Relaxed structures: Pb3MgSe2Te2

In Pb3MgSe2Te2, every Pb atom was replaced by Sn or Eu. Each began in the structure of Pb3MgSe2Te2, and the atoms and the lattice relaxed within its symmetry.

Pb3MgSe2Te2 (R3m), relaxed in r2SCANh+SOC (our DFT code):
{"group": "R3m", "cell": {"a": 4.346, "c": 44.264}, "sites": [["Mg", "3a", 0, 0, 0.6183], ["Pb", "3a", 0, 0, 0.1197], ["Pb", "3a", 0, 0, 0.3718], ["Pb", "3a", 0, 0, 0.8784], ["Se", "3a", 0, 0, 0.2604], ["Se", "3a", 0, 0, 0.7509], ["Te", "3a", 0, 0, 0.5039], ["Te", "3a", 0, 0, 0.9966]]}

Pb3MgSe2Te2 (R3m), relaxed in optB88-vdW (CP2K):
{"group": "R3m", "cell": {"a": 4.443, "c": 44.169}, "sites": [["Mg", "3a", 0, 0, 0.6211], ["Pb", "3a", 0, 0, 0.1209], ["Pb", "3a", 0, 0, 0.3729], ["Pb", "3a", 0, 0, 0.88], ["Se", "3a", 0, 0, 0.2585], ["Se", "3a", 0, 0, 0.7493], ["Te", "3a", 0, 0, 0.5028], ["Te", "3a", 0, 0, 0.9945]]}

Sn3MgSe2Te2 (R3m), relaxed in r2SCAN (VASP):
{"group": "R3m", "cell": {"a": 4.298, "c": 42.979}, "sites": [["Mg", "3a", 0, 0, 0.3816], ["Se", "3a", 0, 0, 0.249], ["Se", "3a", 0, 0, 0.741], ["Sn", "3a", 0, 0, 0.1224], ["Sn", "3a", 0, 0, 0.6266], ["Sn", "3a", 0, 0, 0.8801], ["Te", "3a", 0, 0, 0.0021], ["Te", "3a", 0, 0, 0.4973]]}

Sn3MgSe2Te2 (R3m), relaxed in r2SCANh+SOC (our DFT code):
{"group": "R3m", "cell": {"a": 4.284, "c": 44.029}, "sites": [["Mg", "3a", 0, 0, 0.3838], ["Se", "3a", 0, 0, 0.2475], ["Se", "3a", 0, 0, 0.7394], ["Sn", "3a", 0, 0, 0.1239], ["Sn", "3a", 0, 0, 0.6275], ["Sn", "3a", 0, 0, 0.8811], ["Te", "3a", 0, 0, 0.0004], ["Te", "3a", 0, 0, 0.4965]]}

Eu3MgSe2Te2 (R3m), spin-polarized, relaxed in r2SCAN (VASP):
{"group": "R3m", "cell": {"a": 4.361, "c": 42.972}, "sites": [["Eu", "3a", 0, 0, 0.1184], ["Eu", "3a", 0, 0, 0.6253], ["Eu", "3a", 0, 0, 0.8779], ["Mg", "3a", 0, 0, 0.3769], ["Se", "3a", 0, 0, 0.2519], ["Se", "3a", 0, 0, 0.7446], ["Te", "3a", 0, 0, 0.0066], ["Te", "3a", 0, 0, 0.4983]]}

Sn3MgSe2Te2 (R3m), held on the lattice of Pb3MgSe2Te2, relaxed in PBEsol (our DFT code):
{"group": "R3m", "cell": {"a": 4.328, "c": 42.729}, "sites": [["Mg", "3a", 0, 0, 0.3805], ["Se", "3a", 0, 0, 0.2497], ["Se", "3a", 0, 0, 0.7424], ["Sn", "3a", 0, 0, 0.1218], ["Sn", "3a", 0, 0, 0.6259], ["Sn", "3a", 0, 0, 0.8796], ["Te", "3a", 0, 0, 0.0025], ["Te", "3a", 0, 0, 0.4977]]}

Sn3MgSe2Te2 (R3m), held on the lattice of Pb3MgSe2Te2, relaxed in r2SCAN (VASP):
{"group": "R3m", "cell": {"a": 4.368, "c": 43.432}, "sites": [["Mg", "3a", 0, 0, 0.6165], ["Se", "3a", 0, 0, 0.2604], ["Se", "3a", 0, 0, 0.7523], ["Sn", "3a", 0, 0, 0.119], ["Sn", "3a", 0, 0, 0.3727], ["Sn", "3a", 0, 0, 0.8764], ["Te", "3a", 0, 0, 0.5034], ["Te", "3a", 0, 0, 0.9994]]}
